Relaxed structures: NbV5Mo2

One point defect at a time was put into NbV5Mo2: V vacancy (next to 8 V); Nb-on-V antisite (next to 8 V); Nb vacancy. The perfect cell has 32 atoms. Its lattice was held, and the atoms relaxed.

NbV5Mo2 (I4/mmm), relaxed in r2SCAN:
{"group": "I4/mmm", "cell": {"a": 6.132, "c": 6.118}, "sites": [["Mo", "4c", 0, 0.5, 0], ["Nb", "2a", 0, 0, 0], ["V", "2b", 0, 0, 0.5], ["V", "8f", 0.25, 0.25, 0.25]]}

NbV5Mo2 (I4/mmm), relaxed in PBEsol:
{"group": "I4/mmm", "cell": {"a": 6.086, "c": 6.071}, "sites": [["Mo", "4c", 0, 0.5, 0], ["Nb", "2a", 0, 0, 0], ["V", "2b", 0, 0, 0.5], ["V", "8f", 0.25, 0.25, 0.25]]}

NbV5Mo2 (I4/mmm), relaxed in r2SCAN+SOC:
{"group": "I4/mmm", "cell": {"a": 6.133, "c": 6.118}, "sites": [["Mo", "4c", 0, 0.5, 0], ["Nb", "2a", 0, 0, 0], ["V", "2b", 0, 0, 0.5], ["V", "8f", 0.25, 0.25, 0.25]]}

A neutral V vacancy (next to 8 V) in NbV5Mo2 (I4/mmm), 32-atom cell, relaxed in r2SCAN:
{"group": "I4/mmm", "cell": {"a": 8.672, "c": 12.236}, "sites": [["Mo", "8f", 0.25, 0.25, 0.25], ["Mo", "8h", 0.2478, 0.2478, 0.5], ["Nb", "4c", 0, 0.5, 0], ["Nb", "4e", 0, 0, 0.2464], ["V", "2b", 0, 0, 0.5], ["V", "4d", 0, 0.5, 0.25], ["V", "16n", 0, 0.2501, 0.3724], ["V", "16n", 0, 0.2516, 0.1233]]}

A neutral V vacancy (next to 8 V) in NbV5Mo2 (I4/mmm), 32-atom cell, relaxed in PBEsol:
{"group": "I4/mmm", "cell": {"a": 8.608, "c": 12.142}, "sites": [["Mo", "8f", 0.25, 0.25, 0.25], ["Mo", "8h", 0.2481, 0.2481, 0.5], ["Nb", "4c", 0, 0.5, 0], ["Nb", "4e", 0, 0, 0.2471], ["V", "2b", 0, 0, 0.5], ["V", "4d", 0, 0.5, 0.25], ["V", "16n", 0, 0.2503, 0.3728], ["V", "16n", 0, 0.251, 0.1235]]}

A neutral V vacancy (next to 8 V) in NbV5Mo2 (I4/mmm), 32-atom cell, relaxed in r2SCAN+SOC:
{"group": "I4/mmm", "cell": {"a": 8.673, "c": 12.235}, "sites": [["Mo", "8f", 0.25, 0.25, 0.25], ["Mo", "8h", 0.2478, 0.2478, 0.5], ["Nb", "4c", 0, 0.5, 0], ["Nb", "4e", 0, 0, 0.2464], ["V", "2b", 0, 0, 0.5], ["V", "4d", 0, 0.5, 0.25], ["V", "16n", 0, 0.2502, 0.3724], ["V", "16n", 0, 0.2515, 0.1233]]}

A neutral Nb-on-V antisite (next to 8 V) in NbV5Mo2 (I4/mmm), 32-atom cell, relaxed in r2SCAN:
{"group": "I4/mmm", "cell": {"a": 8.672, "c": 12.236}, "sites": [["Mo", "8f", 0.25, 0.25, 0.25], ["Mo", "8h", 0.2475, 0.2475, 0.5], ["Nb", "2a", 0, 0, 0], ["Nb", "4c", 0, 0.5, 0], ["Nb", "4e", 0, 0, 0.2523], ["V", "2b", 0, 0, 0.5], ["V", "4d", 0, 0.5, 0.25], ["V", "16n", 0, 0.2494, 0.3756], ["V", "16n", 0, 0.2541, 0.1274]]}

A neutral Nb-on-V antisite (next to 8 V) in NbV5Mo2 (I4/mmm), 32-atom cell, relaxed in PBEsol:
{"group": "I4/mmm", "cell": {"a": 8.608, "c": 12.142}, "sites": [["Mo", "8f", 0.25, 0.25, 0.25], ["Mo", "8h", 0.2477, 0.2477, 0.5], ["Nb", "2a", 0, 0, 0], ["Nb", "4c", 0, 0.5, 0], ["Nb", "4e", 0, 0, 0.2521], ["V", "2b", 0, 0, 0.5], ["V", "4d", 0, 0.5, 0.25], ["V", "16n", 0, 0.2495, 0.3755], ["V", "16n", 0, 0.2538, 0.1271]]}

A neutral Nb-on-V antisite (next to 8 V) in NbV5Mo2 (I4/mmm), 32-atom cell, relaxed in r2SCAN+SOC:
{"group": "I4/mmm", "cell": {"a": 8.673, "c": 12.235}, "sites": [["Mo", "8f", 0.25, 0.25, 0.25], ["Mo", "8h", 0.2475, 0.2475, 0.5], ["Nb", "2a", 0, 0, 0], ["Nb", "4c", 0, 0.5, 0], ["Nb", "4e", 0, 0, 0.2523], ["V", "2b", 0, 0, 0.5], ["V", "4d", 0, 0.5, 0.25], ["V", "16n", 0, 0.2494, 0.3756], ["V", "16n", 0, 0.2541, 0.1274]]}

A neutral Nb vacancy in NbV5Mo2 (I4/mmm), 32-atom cell, relaxed in r2SCAN:
{"group": "I4/mmm", "cell": {"a": 8.672, "c": 12.236}, "sites": [["Mo", "8f", 0.25, 0.25, 0.25], ["Mo", "8h", 0.2492, 0.2492, 0], ["Nb", "2b", 0, 0, 0.5], ["Nb", "4d", 0, 0.5, 0.25], ["V", "4c", 0, 0.5, 0], ["V", "4e", 0, 0, 0.2532], ["V", "16n", 0, 0.2407, 0.1202], ["V", "16n", 0, 0.2535, 0.3734]]}

A neutral Nb vacancy in NbV5Mo2 (I4/mmm), 32-atom cell, relaxed in PBEsol:
{"group": "I4/mmm", "cell": {"a": 8.608, "c": 12.142}, "sites": [["Mo", "8f", 0.25, 0.25, 0.25], ["Mo", "8h", 0.2489, 0.2489, 0], ["Nb", "2b", 0, 0, 0.5], ["Nb", "4d", 0, 0.5, 0.25], ["V", "4c", 0, 0.5, 0], ["V", "4e", 0, 0, 0.2527], ["V", "16n", 0, 0.2412, 0.1207], ["V", "16n", 0, 0.2532, 0.3736]]}

A neutral Nb vacancy in NbV5Mo2 (I4/mmm), 32-atom cell, relaxed in r2SCAN+SOC:
{"group": "I4/mmm", "cell": {"a": 8.673, "c": 12.235}, "sites": [["Mo", "8f", 0.25, 0.25, 0.25], ["Mo", "8h", 0.2492, 0.2492, 0], ["Nb", "2b", 0, 0, 0.5], ["Nb", "4d", 0, 0.5, 0.25], ["V", "4c", 0, 0.5, 0], ["V", "4e", 0, 0, 0.2532], ["V", "16n", 0, 0.2407, 0.1202], ["V", "16n", 0, 0.2535, 0.3734]]}
